Hexagonal ErNi6Ge4Si2 from first principles

The starting structure is that of ZrFe6Ge6 (P6/mmm), with Zr replaced by Er, Fe replaced by Ni, and the Ge on one of its sites replaced by Si.

Method
VASP relaxed the atoms and the lattice in PBE, with PBE PAW potentials (Si, Ni_pv, Ge_d, Er_3), a 520 eV cutoff, Gaussian smearing of 0.1 eV and 6×6×4 k-points along the computed cell's own vectors. The spins are collinear and spin–orbit coupling is left out, so no moment has an orbital part. An atom's moment is the part within a sphere round it, so the atoms' moments needn't add up to the cell's.

Computing times, on virtual CPUs of a shared Intel Xeon server
Method | k-points | Work | Runs | Total CPU time
PBE (VASP) | 6×6×4 | 1 cell of 13 atoms, relaxed | 5 | 4.2 h
A total includes any relaxation, mostly from another method's geometry, and further runs for band edges, spin states, other properties or references, whose cells and meshes can differ.

The 4f electrons of Er are frozen in the core, as in Er³⁺, so no computed moment includes theirs. By Hund's rules the free ion has 9 μB, from spin and orbit together, and a crystal's field can lower that. The PBE formation energy is against the pure elements, each relaxed by the same method, and has no fitted corrections. In a test on known compounds, such values lay typically 0.05 eV per atom from measured enthalpies, and over 0.18 in one case of ten. It doesn't show whether the crystal is stable against other compounds.

Structure
The crystal is hexagonal, P6/mmm (No. 191), with a = 5.094 Å, c = 7.805 Å. These and the sites are of the conventional cell, and the computed one has 13 atoms.

Element | Site | Position | Spin moment in PBE, without the 4f electrons of Er (μB)
Si | 2d | 1/3, 2/3, 1/2 | 0.00
Ni | 6i | 0, 1/2, 0.2597 | 0.00
Ge | 2c | 1/3, 2/3, 0 | 0.00
Ge | 2e | 0, 0, 0.3459 | 0.00
Er | 1a | 0, 0, 0 | 0.00

Results
Net spin moment of the 13-atom cell, without the 4f electrons of Er: PBE gives 0.00 μB
Formation energy: PBE gives −0.447 eV/atom
Volume: PBE gives 13.49 Å³ per atom

In PBE the state given has no atom with a moment of 0.1 μB or more, and no gap or one of under 0.1 eV. Its spins started with sizes of 1.5 μB on Ni. The crystal was first relaxed from a start with parallel spins, and two other patterns of signs were then tried at that geometry. Both ended with much the same moments as the first. An order that wasn't tried may lie lower. The relaxation kept the symmetry of the atoms and their starting spins. Any distortions of under 0.02 Å were then averaged out.